Relaxed structures: NaAgO

The crystal structure of NaAgO was changed from I4/mmm to I-4m2 or F-43m. The composition was held, and the atoms and the lattice relaxed within each structure's symmetry.

NaAgO (I4/mmm), started as I4/mmm, relaxed in WC (SIESTA):
{"group": "I4/mmm", "cell": {"a": 9.424, "c": 4.632}, "sites": [["Ag", "8h", 0.1591, 0.1591, 0.5], ["Na", "8i", 0, 0.3372, 0], ["O", "8j", 0, 0.3099, 0.5]]}

NaAgO (F-43m), unstable to distortion according to a learned potential, relaxed in r2SCAN (VASP):
{"group": "F-43m", "cell": {"a": 5.593}, "sites": [["Ag", "4a", 0, 0, 0], ["Na", "4b", 0, 0, 0.5], ["O", "4d", 0.25, 0.25, 0.75]]}

NaAgO (F-43m), unstable to distortion according to a learned potential, relaxed in WC (SIESTA):
{"group": "F-43m", "cell": {"a": 5.604}, "sites": [["Ag", "4a", 0, 0, 0], ["Na", "4b", 0, 0, 0.5], ["O", "4d", 0.25, 0.25, 0.75]]}
